Relaxed structures: Ag3SbS3

In Ag3SbS3, every Ag atom was replaced by Li, Na, K or In. Each began in the structure of Ag3SbS3, and the atoms and the lattice relaxed within its symmetry.

In3SbS3 (R3c), held on the lattice of Ag3SbS3, relaxed in PBEsol (VASP):
{"group": "R3c", "cell": {"a": 10.636, "c": 9.117}, "sites": [["In", "18b", 0.1754, 0.4312, 0.9296], ["S", "18b", 0.0146, 0.4194, 0.3459], ["Sb", "6a", 0, 0, 0.4475]]}
